Sc2CaS2Te2 (R3m)

Sc2CaS2Te2 was modelled from Sc2ZnS2Te2 (R3m; itself made from ZnIn2S4 by substitution) by replacing Zn by Ca.

The geometry is from PBE+D3(BJ) (VASP, 450 eV cutoff) under symmetry constraints.

Computing times, on virtual CPUs of a shared server
Method | k-points | One run
PBE+D3(BJ) (VASP) | 7×7×7 | 4.7 min on 1 CPU
One run is the wall time to compute the 7-atom cell from scratch, at fixed geometry with those k-points, plus any analysis of its bands, orbitals and charges, which differs between methods.

A machine-learned potential finds that this structure, once disturbed, distorts and gains at least 301 meV per atom. Spin-orbit coupling is left out of the properties listed below, though the crystal holds Te. The formation energy's elemental references include the S8 molecule. In PBE+D3(BJ), the conduction edge lies off the points of symmetry and was only roughly located, which at times puts the electron mass 10% or more off. In PBE+D3(BJ), the valence edge lies off the points of symmetry and was only roughly located, which at times puts the hole mass 10% or more off.

Property | PBE+D3(BJ)
Band gap (eV) | 0.84
Formation energy (eV/atom) | −1.350
Volume per atom (Å³) | 29.09
Harmonic-mean electron mass (m_e) | 2.178
Harmonic-mean hole mass (m_e) | 2.67

In PBE+D3(BJ) the gap is indirect; the valence edge is mainly S p; the conduction edge is mainly Sc d.

The crystal is trigonal (R3m). Its primitive cell in extended XYZ format, in Å:
7
Lattice="2.0974 3.6327 0 -2.0974 3.6327 0 0 -2.4218 13.3651" pbc="T T T"
S 0 4.844 11.781
S 0 2.422 8.057
Sc 0 4.844 7.069
Sc 0 0 2.534
Ca 0 2.422 10.885
Te 0 4.844 1.2
Te 0 0 5.303

Ca has 4 S at 2.58 to 2.83 Å.